Relaxed structures: In2S3

Sheets with different numbers of (100) layers were taken from layered In2S3, stacked as in the bulk. Each sheet stands free in vacuum, and its atoms and in-plane lattice relaxed.

In2S3 (Pbam), relaxed in r2SCAN+D3(BJ):
{"group": "Pbam", "cell": {"a": 9.561, "b": 13.192, "c": 3.798}, "sites": [["In", "4g", 0.2413, 0.2412, 0], ["In", "4h", 0.2213, 0.9632, 0.5], ["S", "4g", 0.0735, 0.8804, 0], ["S", "4g", 0.1668, 0.5696, 0], ["S", "4h", 0.1066, 0.3118, 0.5]]}

In2S3 (Pbam), relaxed in rVV10:
{"group": "Pbam", "cell": {"a": 9.512, "b": 13.403, "c": 3.873}, "sites": [["In", "4g", 0.2391, 0.2395, 0], ["In", "4h", 0.226, 0.9631, 0.5], ["S", "4g", 0.074, 0.8814, 0], ["S", "4g", 0.1583, 0.5699, 0], ["S", "4h", 0.1011, 0.3095, 0.5]]}

In2S3 (Pbam), relaxed in r2SCAN+D3(BJ)-ATM:
{"group": "Pbam", "cell": {"a": 9.633, "b": 13.2, "c": 3.8}, "sites": [["In", "4g", 0.2419, 0.2415, 0], ["In", "4h", 0.2213, 0.9632, 0.5], ["S", "4g", 0.0743, 0.8806, 0], ["S", "4g", 0.1678, 0.5698, 0], ["S", "4h", 0.1078, 0.3117, 0.5]]}

A sheet of In2S3 (Pbam), 1 layer, relaxed in r2SCAN+D3(BJ):
10
Lattice="11.7967 0.0001 0 0 3.7756 0 0 0 16.3475" pbc="T T F"
S 5.158 0 6.448
S 0.802 0 6.712
S 8.727 1.888 7.031
In 3.074 0 7.704
In 6.265 1.888 7.88
In 0.367 1.888 8.468
In 8.972 0 8.643
S 2.828 1.888 9.316
S 6.7 0 9.635
S 11.056 0 9.9

A sheet of In2S3 (Pbam), 1 layer, relaxed in rVV10:
10
Lattice="12.0322 0.0001 0 0 3.8335 0 0 0 16.3475" pbc="T T F"
S 5.25 0 6.42
S 0.829 0 6.693
S 8.893 1.917 7.003
In 3.138 0 7.706
In 6.395 1.917 7.867
In 0.379 1.917 8.481
In 9.154 0 8.641
S 2.877 1.917 9.344
S 6.845 0 9.654
S 11.266 0 9.928

A sheet of In2S3 (Pbam), 1 layer, relaxed in r2SCAN+D3(BJ)-ATM:
10
Lattice="11.8063 0.0001 0 0 3.7764 0 0 0 16.3475" pbc="T T F"
S 5.161 0 6.452
S 0.806 0 6.712
S 8.731 1.888 7.03
In 3.076 0 7.707
In 6.271 1.888 7.881
In 0.368 1.888 8.466
In 8.979 0 8.641
S 2.828 1.888 9.317
S 6.709 0 9.636
S 11.064 0 9.896

A sheet of In2S3 (Pbam), 2 layers, relaxed in r2SCAN+D3(BJ):
20
Lattice="13.1096 0.0001 0 0 3.7857 0 0 0 21.1034" pbc="T T F"
S 1.592 0 6.435
S 9.15 1.893 6.794
S 5.659 0 7.216
In 0.556 1.893 7.862
In 3.422 0 8.182
In 9.946 0 8.199
In 7.046 1.893 8.322
S 12.244 0 8.941
S 2.557 1.893 9.527
S 8.04 0 9.826
S 5.07 0 11.277
S 10.553 1.893 11.577
S 0.865 0 12.162
In 6.064 1.893 12.781
In 3.164 0 12.904
In 9.687 0 12.921
In 12.553 1.893 13.242
S 7.45 0 13.887
S 3.96 1.893 14.31
S 11.517 0 14.668

A sheet of In2S3 (Pbam), 2 layers, relaxed in rVV10:
20
Lattice="13.2673 0.0001 0 0 3.8497 0 0 0 21.1034" pbc="T T F"
S 1.571 0 6.437
S 9.285 1.925 6.746
S 5.722 0 7.127
In 0.546 1.925 7.909
In 3.475 0 8.17
In 10.073 0 8.184
In 7.124 1.925 8.275
S 12.377 0 9.04
S 2.623 1.925 9.555
S 8.114 0 9.817
S 5.153 0 11.286
S 10.645 1.925 11.549
S 0.89 0 12.064
In 6.144 1.925 12.828
In 3.194 0 12.919
In 9.792 0 12.934
In 12.721 1.925 13.194
S 7.546 0 13.977
S 3.983 1.925 14.357
S 11.696 0 14.667

A sheet of In2S3 (Pbam), 2 layers, relaxed in r2SCAN+D3(BJ)-ATM:
20
Lattice="13.1214 0.0001 0 0 3.7878 0 0 0 21.1034" pbc="T T F"
S 1.597 0 6.431
S 9.156 1.894 6.791
S 5.664 0 7.218
In 0.558 1.894 7.855
In 3.425 0 8.18
In 9.954 0 8.194
In 7.053 1.894 8.321
S 12.255 0 8.931
S 2.558 1.894 9.523
S 8.049 0 9.823
S 5.073 0 11.28
S 10.564 1.894 11.581
S 0.866 0 12.173
In 6.068 1.894 12.783
In 3.167 0 12.909
In 9.696 0 12.923
In 12.563 1.894 13.248
S 7.457 0 13.886
S 3.965 1.894 14.313
S 11.525 0 14.672
